Relaxed structures: MnNiF4

In MnNiF4, one Ni atom in 4 was replaced by Cu, Ga or Bi. All runs used one cell of 24 atoms, in which the atoms and the lattice relaxed.

Cu substituting for Ni in MnNiF4 (Cmmm), 1 in 4, spin-polarized, relaxed in PBEsol:
{"group": "Immm", "cell": {"a": 6.65, "b": 6.689, "c": 12.702}, "sites": [["Cu", "2a", 0, 0, 0], ["F", "4g", 0, 0.2972, 0], ["F", "4h", 0, 0.2996, 0.5], ["F", "8l", 0, 0.2984, 0.2488], ["F", "8m", 0.1929, 0, 0.3763], ["F", "8m", 0.1991, 0, 0.1324], ["Mn", "4j", 0, 0.5, 0.1244], ["Mn", "4j", 0, 0.5, 0.3737], ["Ni", "2c", 0, 0, 0.5], ["Ni", "4i", 0, 0, 0.2513]]}

Ga substituting for Ni in MnNiF4 (Cmmm), 1 in 4, spin-polarized, relaxed in PBEsol:
{"group": "Immm", "cell": {"a": 6.666, "b": 6.734, "c": 12.877}, "sites": [["F", "4e", 0.2124, 0.5, 0.5], ["F", "4f", 0.2009, 0.5, 0], ["F", "8l", 0, 0.186, 0.1121], ["F", "8l", 0, 0.1981, 0.3794], ["F", "8m", 0.2027, 0.5, 0.2475], ["Ga", "2a", 0, 0, 0], ["Mn", "4j", 0, 0.5, 0.1235], ["Mn", "4j", 0, 0.5, 0.3715], ["Ni", "2c", 0, 0, 0.5], ["Ni", "4i", 0, 0, 0.2538]]}

Bi substituting for Ni in MnNiF4 (Cmmm), 1 in 4, spin-polarized, relaxed in PBEsol:
{"group": "Immm", "cell": {"a": 6.769, "b": 6.898, "c": 13.149}, "sites": [["Bi", "2a", 0, 0, 0], ["F", "4g", 0, 0.3222, 0], ["F", "4h", 0, 0.306, 0.5], ["F", "8l", 0, 0.2976, 0.253], ["F", "8m", 0.1945, 0, 0.1448], ["F", "8m", 0.1962, 0, 0.3821], ["Mn", "4j", 0, 0.5, 0.1346], ["Mn", "4j", 0, 0.5, 0.3746], ["Ni", "2c", 0, 0, 0.5], ["Ni", "4i", 0, 0, 0.2645]]}
